Relaxed structures: Ba3Pt3Ga

In Ba3Pt3Ga, one Ba atom in 12 (next to 2 Ga and 6 Pt) was replaced by Sr or La. All runs used one cell of 28 atoms, in which the atoms and the lattice relaxed.

Ba3Pt3Ga (P-1), relaxed in r2SCAN:
{"group": "P-1", "cell": {"a": 4.482, "b": 6.373, "c": 15.046, "alpha": 88.84, "beta": 81.48, "gamma": 69.41}, "sites": [["Ba", "2i", 0.0178, 0.7424, 0.2219], ["Ba", "2i", 0.1768, 0.7226, 0.9238], ["Ba", "2i", 0.3664, 0.6502, 0.6149], ["Ga", "2i", 0.3416, 0.9273, 0.3899], ["Pt", "2i", 0.1575, 0.1408, 0.5439], ["Pt", "2i", 0.3131, 0.1327, 0.2419], ["Pt", "2i", 0.4683, 0.1412, 0.9232]]}

Ba3Pt3Ga (P-1), relaxed in PBEsol:
{"group": "P-1", "cell": {"a": 4.438, "b": 6.245, "c": 14.83, "alpha": 88.74, "beta": 81.45, "gamma": 69.2}, "sites": [["Ba", "2i", 0.0215, 0.7359, 0.2216], ["Ba", "2i", 0.1778, 0.7204, 0.9238], ["Ba", "2i", 0.3657, 0.6508, 0.6152], ["Ga", "2i", 0.3428, 0.9264, 0.3883], ["Pt", "2i", 0.1549, 0.1467, 0.5431], ["Pt", "2i", 0.3159, 0.1304, 0.2391], ["Pt", "2i", 0.4696, 0.138, 0.9234]]}

Ba3Pt3Ga (P-1), relaxed in HSE06:
{"group": "P-1", "cell": {"a": 4.491, "b": 6.383, "c": 15.179, "alpha": 85.23, "beta": 81.53, "gamma": 69.42}, "sites": [["Ba", "2i", 0.0191, 0.345, 0.6151], ["Ba", "2i", 0.1001, 0.7244, 0.0754], ["Ba", "2i", 0.2394, 0.7433, 0.7783], ["Ga", "2i", 0.267, 0.0765, 0.39], ["Pt", "2i", 0.2962, 0.8641, 0.5432], ["Pt", "2i", 0.3916, 0.139, 0.0766], ["Pt", "2i", 0.4412, 0.8757, 0.2426]]}

Sr substituting for Ba (next to 2 Ga and 6 Pt) in Ba3Pt3Ga (P-1), 1 in 12, relaxed in r2SCAN:
28
Lattice="-5.956 2.238 -0.0687 5.9557 6.7132 0.072 -0.3651 -2.2431 -14.7974" pbc="T T T"
Ba -2.01 2.202 -13.653
Pt 0.524 -0.037 -13.61
Pt 0.485 4.509 -13.614
Ba 3.942 4.502 -13.597
Sr -4.794 0.001 -11.511
Ba 1.263 2.233 -11.511
Pt -1.106 -0.024 -11.242
Pt -1.054 4.489 -11.25
Ga 0.211 -0.005 -9.066
Ba -2.326 2.218 -9.131
Ba 3.632 4.478 -9.073
Ga 0.202 4.473 -9.049
Pt 0.643 2.233 -8.067
Pt 0.655 6.712 -8.082
Pt -0.983 -0.001 -6.778
Pt -1.001 4.471 -6.767
Ga -0.561 2.235 -5.78
Ga -0.557 6.711 -5.791
Ba -3.999 2.242 -5.735
Ba 1.955 4.475 -5.682
Pt 0.713 2.239 -3.566
Pt 0.712 6.711 -3.569
Ba -1.608 4.478 -3.291
Ba 4.35 6.707 -3.226
Ba -4.328 2.237 -1.138
Pt -0.847 2.239 -1.133
Ba 1.627 4.475 -1.087
Pt -0.857 6.708 -1.12

Sr substituting for Ba (next to 2 Ga and 6 Pt) in Ba3Pt3Ga (P-1), 1 in 12, relaxed in PBEsol:
28
Lattice="-5.8305 2.2161 -0.0647 5.829 6.6444 0.0682 -0.3495 -2.2208 -14.6041" pbc="T T T"
Ba -1.97 2.185 -13.475
Pt 0.477 4.46 -13.452
Pt 0.5 -0.034 -13.442
Ba 3.856 4.45 -13.426
Sr -4.649 -0.002 -11.367
Ba 1.271 2.211 -11.366
Pt -1.075 -0.022 -11.134
Pt -1.028 4.439 -11.137
Ga 0.213 -0.004 -8.971
Ba -2.27 2.199 -9.011
Ga 0.207 4.426 -8.95
Ba 3.564 4.429 -8.96
Pt 0.671 6.645 -7.959
Pt 0.67 2.209 -7.946
Pt -0.989 -0.002 -6.7
Pt -1.013 4.426 -6.69
Ba -3.915 2.218 -5.652
Ga -0.549 2.212 -5.679
Ga -0.549 6.643 -5.687
Ba 1.913 4.431 -5.604
Pt 0.69 2.217 -3.479
Pt 0.686 6.644 -3.48
Ba -1.608 4.432 -3.244
Ba 4.223 6.641 -3.179
Ba -4.219 2.217 -1.125
Pt -0.807 2.217 -1.112
Ba 1.609 4.428 -1.075
Pt -0.822 6.64 -1.107

Sr substituting for Ba (next to 2 Ga and 6 Pt) in Ba3Pt3Ga (P-1), 1 in 12, relaxed in HSE06:
28
Lattice="-5.9721 2.2447 -0.0657 5.9729 6.7364 0.068 -0.3571 -2.2491 -14.9044" pbc="T T T"
Ba -1.99 2.212 -13.757
Pt 0.527 -0.031 -13.719
Pt 0.489 4.523 -13.722
Ba 3.982 4.519 -13.703
Sr -4.792 0.002 -11.596
Ba 1.272 2.244 -11.596
Pt -1.035 -0.018 -11.316
Pt -0.996 4.503 -11.324
Ba -2.294 2.229 -9.197
Ga 0.242 -0.001 -9.124
Ga 0.234 4.486 -9.112
Ba 3.685 4.497 -9.147
Pt 0.622 2.242 -8.115
Pt 0.633 6.735 -8.133
Pt -0.96 -0.001 -6.835
Pt -0.976 4.487 -6.828
Ba -4.048 2.248 -5.77
Ga -0.589 2.244 -5.826
Ga -0.585 6.734 -5.838
Ba 1.926 4.488 -5.725
Pt 0.656 2.246 -3.599
Pt 0.647 6.733 -3.604
Ba -1.609 4.49 -3.311
Ba 4.365 6.731 -3.25
Ba -4.349 2.245 -1.133
Pt -0.833 2.246 -1.134
Ba 1.623 4.488 -1.088
Pt -0.834 6.729 -1.126

La substituting for Ba (next to 2 Ga and 6 Pt) in Ba3Pt3Ga (P-1), 1 in 12, relaxed in r2SCAN:
28
Lattice="-5.9595 2.2197 -0.0679 5.9588 6.6571 0.0697 -0.3606 -2.2221 -14.8727" pbc="T T T"
Ba -1.997 2.161 -13.716
Ba 3.874 4.488 -13.716
Pt 0.505 4.579 -13.654
Pt 0.596 -0.141 -13.615
Ba 1.252 2.227 -11.559
La 0.993 6.662 -11.562
Pt -1.212 -0.09 -11.28
Pt -1.077 4.526 -11.287
Ba -2.343 2.186 -9.167
Ga 0.218 -0.005 -9.147
Ga 0.19 4.442 -9.098
Ba 3.583 4.456 -9.053
Pt 0.646 2.213 -8.106
Pt 0.692 6.663 -8.145
Pt -0.957 -0.002 -6.841
Pt -0.989 4.431 -6.81
Ba -3.966 2.224 -5.768
Ga -0.544 2.211 -5.802
Ga -0.521 6.657 -5.831
Ba 1.982 4.434 -5.692
Pt 0.756 2.228 -3.591
Pt 0.771 6.647 -3.597
Ba -1.576 4.451 -3.319
Ba 4.395 6.64 -3.249
Ba -4.318 2.226 -1.192
Pt -0.81 2.228 -1.129
Ba 1.62 4.433 -1.096
Pt -0.862 6.648 -1.101

La substituting for Ba (next to 2 Ga and 6 Pt) in Ba3Pt3Ga (P-1), 1 in 12, relaxed in PBEsol:
28
Lattice="-5.8226 2.195 -0.0775 5.82 6.578 0.08 -0.3782 -2.1974 -14.7004" pbc="T T T"
Ba -1.982 2.145 -13.553
Pt 0.526 -0.144 -13.455
Ba 3.762 4.424 -13.547
Pt 0.469 4.526 -13.511
La -4.806 0.001 -11.511
Ba 1.208 2.198 -11.443
Pt -1.287 -0.091 -11.204
Pt -1.092 4.478 -11.201
Ga 0.164 -0.008 -9.103
Ba -2.337 2.17 -9.071
Ga 0.162 4.388 -9.034
Ba 3.468 4.387 -8.95
Pt 0.608 2.179 -8.011
Pt 0.653 6.589 -8.04
Pt -0.946 -0.002 -6.777
Pt -0.981 4.379 -6.741
Ba -3.871 2.198 -5.693
Ga -0.533 2.183 -5.692
Ga -0.514 6.581 -5.717
Ba 1.941 4.387 -5.617
Pt 0.742 2.202 -3.502
Pt 0.743 6.568 -3.504
Ba -1.568 4.395 -3.268
Ba 4.264 6.569 -3.181
Ba -4.187 2.205 -1.181
Pt -0.75 2.206 -1.096
Ba 1.609 4.378 -1.075
Pt -0.798 6.568 -1.095

La substituting for Ba (next to 2 Ga and 6 Pt) in Ba3Pt3Ga (P-1), 1 in 12, relaxed in HSE06:
28
Lattice="-5.9669 2.2225 -0.0737 5.9665 6.6666 0.0776 -0.3753 -2.2287 -15.0242" pbc="T T T"
Ba -2.014 2.159 -13.874
Ba 3.87 4.491 -13.862
Pt 0.567 -0.142 -13.766
Pt 0.471 4.58 -13.797
Ba 1.234 2.228 -11.679
La 0.967 6.668 -11.674
Pt -1.145 -0.101 -11.384
Pt -1.045 4.532 -11.391
Ba -2.318 2.184 -9.259
Ga 0.239 -0.008 -9.228
Ga 0.202 4.447 -9.189
Ba 3.61 4.463 -9.142
Pt 0.627 2.216 -8.179
Pt 0.661 6.667 -8.203
Pt -0.943 -0.004 -6.914
Pt -0.968 4.439 -6.888
Ga -0.565 2.214 -5.869
Ga -0.544 6.665 -5.884
Ba -4.007 2.225 -5.825
Ba 1.952 4.441 -5.744
Pt 0.701 2.232 -3.641
Pt 0.709 6.656 -3.637
Ba -1.579 4.454 -3.352
Ba 4.4 6.652 -3.275
Ba -4.34 2.23 -1.191
Pt -0.801 2.231 -1.142
Ba 1.611 4.438 -1.097
Pt -0.847 6.656 -1.119
